Relaxed structures: Rh4Pd

The outermost plane of Rh on both faces of a (001) film of Rh4Pd was replaced by Co, Ir or Pt. The film has 10 atoms in its cell. They relaxed, at the in-plane lattice that an earlier step gave it.

A (001) film of Rh4Pd, about 14 Å thick ({110} on the underlying cubic axes), relaxed in PBEsol:
10
Lattice="3.7913 0 0 0 2.6871 0 0 0 25.1426" pbc="T T F"
Rh 1.896 1.344 6.643
Rh 0 0 7.755
Pd 1.896 1.344 9.243
Rh 0 0 10.605
Rh 1.896 1.344 11.906
Rh 0 0 13.236
Rh 1.896 1.344 14.537
Pd 0 0 15.9
Rh 1.896 1.344 17.388
Rh 0 0 18.5

A (001) film of Rh4Pd, about 14 Å thick ({110} on the underlying cubic axes), relaxed in r2SCAN:
10
Lattice="3.7913 0 0 0 2.6871 0 0 0 25.1426" pbc="T T F"
Rh 1.896 1.344 6.575
Rh 0 0 7.687
Pd 1.896 1.344 9.206
Rh 0 0 10.594
Rh 1.896 1.344 11.899
Rh 0 0 13.243
Rh 1.896 1.344 14.549
Pd 0 0 15.937
Rh 1.896 1.344 17.455
Rh 0 0 18.568

A (001) film of Rh4Pd, about 14 Å thick ({110} on the underlying cubic axes), with Co for the outermost Rh, spin-polarized, relaxed in PBEsol:
10
Lattice="3.7913 0 0 0 2.6871 0 0 0 24.8579" pbc="T T F"
Co 1.896 1.344 6.613
Rh 0 0 7.589
Pd 1.896 1.344 9.079
Rh 0 0 10.455
Rh 1.896 1.344 11.764
Rh 0 0 13.094
Rh 1.896 1.344 14.403
Pd 0 0 15.779
Rh 1.896 1.344 17.269
Co 0 0 18.245

A (001) film of Rh4Pd, about 14 Å thick ({110} on the underlying cubic axes), with Co for the outermost Rh, spin-polarized, relaxed in r2SCAN (doubtful):
10
Lattice="3.7913 0 0 0 2.6871 0 0 0 24.8579" pbc="T T F"
Co 1.896 1.344 6.506
Rh 0 0 7.483
Pd 1.896 1.344 9.012
Rh 0 0 10.426
Rh 1.896 1.344 11.756
Rh 0 0 13.102
Rh 1.896 1.344 14.432
Pd 0 0 15.846
Rh 1.896 1.344 17.375
Co 0 0 18.352

A (001) film of Rh4Pd, about 14 Å thick ({110} on the underlying cubic axes), with Ir for the outermost Rh, relaxed in PBEsol:
10
Lattice="3.7913 0 0 0 2.6871 0 0 0 24.8579" pbc="T T F"
Ir 1.896 1.344 6.479
Rh 0 0 7.531
Pd 1.896 1.344 9.101
Rh 0 0 10.468
Rh 1.896 1.344 11.754
Rh 0 0 13.104
Rh 1.896 1.344 14.39
Pd 0 0 15.757
Rh 1.896 1.344 17.327
Ir 0 0 18.379

A (001) film of Rh4Pd, about 14 Å thick ({110} on the underlying cubic axes), with Ir for the outermost Rh, relaxed in r2SCAN:
10
Lattice="3.7913 0 0 0 2.6871 0 0 0 24.8579" pbc="T T F"
Ir 1.896 1.344 6.407
Rh 0 0 7.447
Pd 1.896 1.344 9.063
Rh 0 0 10.458
Rh 1.896 1.344 11.745
Rh 0 0 13.113
Rh 1.896 1.344 14.4
Pd 0 0 15.795
Rh 1.896 1.344 17.41
Ir 0 0 18.451

A (001) film of Rh4Pd, about 14 Å thick ({110} on the underlying cubic axes), with Pt for the outermost Rh, relaxed in PBEsol:
10
Lattice="3.7913 0 0 0 2.6871 0 0 0 24.8579" pbc="T T F"
Pt 1.896 1.344 6.43
Rh 0 0 7.655
Pd 1.896 1.344 9.107
Rh 0 0 10.459
Rh 1.896 1.344 11.775
Rh 0 0 13.083
Rh 1.896 1.344 14.399
Pd 0 0 15.751
Rh 1.896 1.344 17.203
Pt 0 0 18.428

A (001) film of Rh4Pd, about 14 Å thick ({110} on the underlying cubic axes), with Pt for the outermost Rh, relaxed in r2SCAN:
10
Lattice="3.7913 0 0 0 2.6871 0 0 0 24.8579" pbc="T T F"
Pt 1.896 1.344 6.355
Rh 0 0 7.596
Pd 1.896 1.344 9.069
Rh 0 0 10.447
Rh 1.896 1.344 11.77
Rh 0 0 13.088
Rh 1.896 1.344 14.411
Pd 0 0 15.789
Rh 1.896 1.344 17.262
Pt 0 0 18.503
